Tetragonal BaCaTa2O6 from first principles

This crystal was built from BaSrTa2O6 (P4/mmm; itself made from BaTiO3 by substitution) by replacing Sr by Ca.

The geometry is from r2SCAN (VASP, 520 eV cutoff) under symmetry constraints. Values from the machine-learned potential MACE-MPA-0 follow a separate relaxation.

Computing times, on virtual CPUs of a shared AMD EPYC server
Method | k-points | One run
r2SCAN (VASP) | 8×8×4 | 4.1 min on 2 CPUs
r2SCAN+rVV10 (VASP) | 8×8×4 | 4.6 min on 2 CPUs
mBEEF (VASP) | 8×8×4 | 5.2 min on 2 CPUs
MACE-MPA-0 | n/a | under 1 s on 1 CPU
One run is the wall time to compute the 10-atom cell from scratch, at fixed geometry with those k-points, plus any analysis of its bands, orbitals and charges, which differs between methods.

The density of states is a broadened average over interpolated bands, and can be 20% or more from the value at the Fermi level itself.

Property | r2SCAN | MACE-MPA-0
Formation energy (eV/atom) | −3.107 | −2.957
Volume per atom (Å³) | 13.25 | 13.54
Bulk modulus (GPa) | n/a | 175
Density of states at E_F (states/eV per atom) | 0.24 | n/a

It has no band gap in r2SCAN, and the states at the Fermi level are mainly Ta d.

At 0 K, MACE-MPA-0 finds it unstable, with imaginary vibration at the zone centre (down to 113i cm⁻¹).

The crystal is tetragonal (P4/mmm). Its primitive cell in extended XYZ format, in Å:
10
Lattice="4.0481 0 0 0 4.0481 0 0 0 8.0869" pbc="T T T"
O 0 0 0
O 2.024 0 5.979
O 0 2.024 5.979
O 0 0 4.043
O 2.024 0 2.108
O 0 2.024 2.108
Ca 2.024 2.024 4.043
Ba 2.024 2.024 0
Ta 0 0 6.019
Ta 0 0 2.067